Trigonal Al2Ga3N3As2 from first principles

This crystal was built from In2Ga3N3As2 (R3m; itself made from GaN by substitution) by replacing In by Al.

How was it computed?
The geometry is from rev-vdW-DF2 (VASP, 520 eV cutoff) under symmetry constraints.

Computing times, on virtual CPUs of a shared server
Method | k-points | One run
rev-vdW-DF2 (VASP) | 12×12×12 | 3.2 min on 12 CPUs
One run is the wall time to compute the 10-atom cell from scratch, at fixed geometry with those k-points, plus any analysis of its bands, orbitals and charges, which differs between methods.

A machine-learned potential finds that this structure, once disturbed, distorts and gains at least 75 meV per atom. The density of states is a broadened average over interpolated bands, and can be 20% or more from the value at the Fermi level itself.

What does the calculation predict?
Method | Formation energy (eV/atom) | Volume per atom (Å³) | Density of states at E_F (states/eV per atom)
rev-vdW-DF2 | −0.216 | 15.82 | 0.19

It has no band gap in rev-vdW-DF2.

Where are the atoms?
Trigonal, R3m (No. 160, hexagonal axes), with a = 3.087 Å, c = 57.499 Å
N 3a (0, 0, 0.2499), 3a (0, 0, 0.4394), 3a (0, 0, 0.0598)
Ga 3a (0, 0, 0.5964), 3a (0, 0, 0.7857), 3a (0, 0, 0.4058)
As 3a (0, 0, 0.6399), 3a (0, 0, 0.8292)
Al 3a (0, 0, 0.0268), 3a (0, 0, 0.2171)